Relaxed structures: Sc3InAl4N8

One point defect at a time was put into Sc3InAl4N8: Al vacancy (site 2 of 4); Sc vacancy (site 1 of 3); In-on-Sc antisite (site 3 of 3). The perfect cell has 32 atoms. Its lattice was held, and the atoms relaxed.

A neutral Al vacancy (site 2 of 4) in Sc3InAl4N8 (Cm), 32-atom cell, spin-polarized, relaxed in r2SCAN:
31
Lattice="0 6.0876 0 0.4807 -3.0438 -5.3071 -9.9622 -1.5219 0.0331" pbc="T T T"
N -5.842 -1.513 -5.013
N -5.836 1.513 -5.012
Sc -2.027 -1.523 -4.615
N -8.443 0.005 -4.616
N -8.417 -3.042 -4.532
Sc -1.848 1.519 -4.522
Sc -4.622 0.007 -3.942
Sc -4.637 3.037 -3.94
N -0.83 -0.113 -3.558
N -0.829 3.155 -3.551
In -7.354 -1.496 -3.319
In -7.363 1.495 -3.319
N -3.389 -1.519 -2.906
N -3.349 1.519 -2.894
Al 0.15 4.569 -2.543
N -6.106 -0.001 -2.208
N -6.038 3.044 -2.24
Al -2.221 0.028 -1.956
Al -2.222 3.014 -1.954
N -8.578 -1.659 -1.507
N -8.583 1.659 -1.512
Sc -4.856 1.52 -1.294
Sc -4.826 4.565 -1.282
N -1.144 4.566 -1.059
N -1.176 1.522 -0.985
Al -7.479 0.001 -0.668
Al -7.361 3.044 -0.681
N -3.628 -0.008 -0.306
N -3.632 3.049 -0.3
Al -9.939 -1.459 -0.116
Al -9.941 1.463 -0.112

A neutral Al vacancy (site 2 of 4) in Sc3InAl4N8 (Cm), 32-atom cell, spin-polarized, relaxed in PBEsol (doubtful):
31
Lattice="0 6.0815 0 0.4746 -3.0407 -5.2838 -9.9355 -1.5204 0.024" pbc="T T T"
N -5.817 -1.518 -4.988
N -5.813 1.517 -4.988
Sc -2.016 -1.522 -4.593
N -8.39 -0.001 -4.612
N -8.432 -3.044 -4.464
Sc -1.857 1.522 -4.51
Sc -4.608 0.006 -3.925
Sc -4.63 3.036 -3.929
N -0.837 -0.094 -3.581
N -0.841 3.135 -3.576
In -7.334 -1.486 -3.304
In -7.342 1.482 -3.303
N -3.389 -1.517 -2.9
N -3.349 1.518 -2.893
Al 0.159 4.561 -2.584
N -6.066 -0.001 -2.196
N -6.016 3.041 -2.228
Al -2.197 0.039 -1.971
Al -2.194 3.002 -1.975
N -8.545 -1.629 -1.491
N -8.547 1.633 -1.488
Sc -4.835 1.521 -1.287
Sc -4.808 4.56 -1.279
N -1.134 4.563 -1.07
N -1.185 1.521 -0.982
Al -7.485 0.001 -0.681
Al -7.357 3.041 -0.676
N -3.63 -0.008 -0.311
N -3.634 3.049 -0.302
Al -0.012 0.043 -0.121
Al -0.015 2.997 -0.116

A neutral Sc vacancy (site 1 of 3) in Sc3InAl4N8 (Cm), 32-atom cell, relaxed in r2SCAN:
31
Lattice="0 6.0876 0 0.4807 -3.0438 -5.3071 -9.9622 -1.5219 0.0331" pbc="T T T"
N -5.954 -1.454 -5.117
N -5.961 1.461 -5.122
Sc -2.014 -1.553 -4.58
Sc -2.011 1.55 -4.577
N -8.439 -3.046 -4.483
N -8.492 0.008 -4.422
Sc -4.61 -0.006 -3.95
N -0.762 -0.009 -3.577
N -0.803 3.049 -3.547
In -7.2 -1.55 -3.326
In -7.191 1.555 -3.326
N -3.281 -1.46 -2.845
N -3.274 1.46 -2.844
Al 0.207 1.531 -2.611
Al 0.161 4.556 -2.59
N -6.045 0.001 -2.227
N -6.172 3.047 -2.079
Al -2.343 3.043 -2.013
Al -2.254 0.004 -1.945
N -8.689 -1.526 -1.62
N -8.681 1.517 -1.618
Sc -4.822 1.516 -1.292
Sc -4.822 4.574 -1.29
N -1.068 1.524 -1.035
N -1.074 4.554 -1.033
Al -7.39 0.01 -0.618
Al -7.526 3.04 -0.647
N -3.511 -0.001 -0.42
N -3.632 3.043 -0.311
Al -0.019 3.038 -0.057
Al -9.946 -1.516 -0.033

A neutral Sc vacancy (site 1 of 3) in Sc3InAl4N8 (Cm), 32-atom cell, relaxed in PBEsol:
31
Lattice="0 6.0815 0 0.4746 -3.0407 -5.2838 -9.9355 -1.5204 0.024" pbc="T T T"
N -5.932 -1.454 -5.097
N -5.937 1.459 -5.1
Sc -2.018 -1.551 -4.565
Sc -2.015 1.548 -4.562
N -8.44 -3.042 -4.442
N -8.478 0.007 -4.394
Sc -4.602 -0.006 -3.936
N -0.777 -0.007 -3.572
N -0.809 3.044 -3.55
In -7.169 -1.549 -3.314
In -7.159 1.554 -3.313
N -3.286 -1.46 -2.845
N -3.28 1.457 -2.845
Al 0.215 1.528 -2.613
Al 0.178 4.553 -2.605
N -6.016 0 -2.215
N -6.14 3.044 -2.071
Al -2.242 0.003 -1.951
Al -2.335 3.039 -2.005
N -8.662 -1.519 -1.611
N -8.653 1.513 -1.611
Sc -4.811 1.516 -1.291
Sc -4.809 4.568 -1.287
N -1.076 1.528 -1.038
N -1.076 4.548 -1.037
Al -7.374 0.007 -0.624
Al -7.508 3.039 -0.645
N -3.509 -0.001 -0.418
N -3.625 3.04 -0.31
Al -0.002 0.004 -0.056
Al -0.032 3.038 -0.053

A neutral In-on-Sc antisite (site 3 of 3) in Sc3InAl4N8 (Cm), 32-atom cell, relaxed in r2SCAN:
32
Lattice="0 6.0876 0 0.4807 -3.0438 -5.3071 -9.9622 -1.5219 0.0331" pbc="T T T"
N -5.902 -1.521 -5.019
N -5.841 1.521 -5.028
Sc -1.932 -1.522 -4.612
Sc -1.934 1.522 -4.61
N -8.467 -3.048 -4.468
N -8.472 0.004 -4.467
Sc -4.613 0.002 -3.954
Sc -4.614 3.042 -3.954
N -0.795 -0.005 -3.522
N -0.803 3.049 -3.522
In -7.297 -1.522 -3.316
In -7.274 1.522 -3.318
N -3.387 -1.522 -2.93
N -3.332 1.522 -2.932
Al 0.163 1.527 -2.587
Al 0.167 4.56 -2.589
N -6.105 -0.016 -2.226
N -6.106 3.06 -2.225
Al -2.248 -0.008 -1.966
Al -2.25 3.052 -1.967
N -8.655 -1.521 -1.565
N -8.667 1.52 -1.576
In -4.822 1.522 -1.283
Sc -4.854 4.566 -1.297
N -1.113 1.521 -1.061
N -1.108 4.566 -1.072
Al -7.468 0.002 -0.658
Al -7.467 3.042 -0.658
N -3.579 -0.036 -0.311
N -3.578 3.08 -0.312
Al -9.915 -1.521 -0.035
Al -9.917 1.521 -0.036

A neutral In-on-Sc antisite (site 3 of 3) in Sc3InAl4N8 (Cm), 32-atom cell, relaxed in PBEsol:
32
Lattice="0 6.0815 0 0.4746 -3.0407 -5.2838 -9.9355 -1.5204 0.024" pbc="T T T"
N -5.888 -1.52 -5
N -5.82 1.52 -5.011
Sc -1.938 -1.52 -4.598
Sc -1.938 1.52 -4.596
N -8.461 -3.045 -4.434
N -8.467 0.004 -4.433
Sc -4.604 0.003 -3.94
Sc -4.605 3.038 -3.94
N -0.799 -0.006 -3.524
N -0.807 3.047 -3.525
In -7.274 -1.52 -3.304
In -7.245 1.52 -3.306
N -3.387 -1.52 -2.929
N -3.326 1.52 -2.932
Al 0.176 1.527 -2.594
Al 0.18 4.555 -2.597
N -6.082 -0.018 -2.219
N -6.082 3.059 -2.218
Al -2.242 -0.009 -1.967
Al -2.245 3.05 -1.968
N -8.63 -1.519 -1.555
N -8.644 1.518 -1.569
In -4.802 1.52 -1.278
Sc -4.839 4.561 -1.295
N -1.115 1.519 -1.062
N -1.108 4.562 -1.074
Al -7.448 0.003 -0.659
Al -7.447 3.039 -0.659
N -3.569 -0.042 -0.308
N -3.569 3.083 -0.309
Al -9.91 -1.52 -0.034
Al -9.911 1.52 -0.036
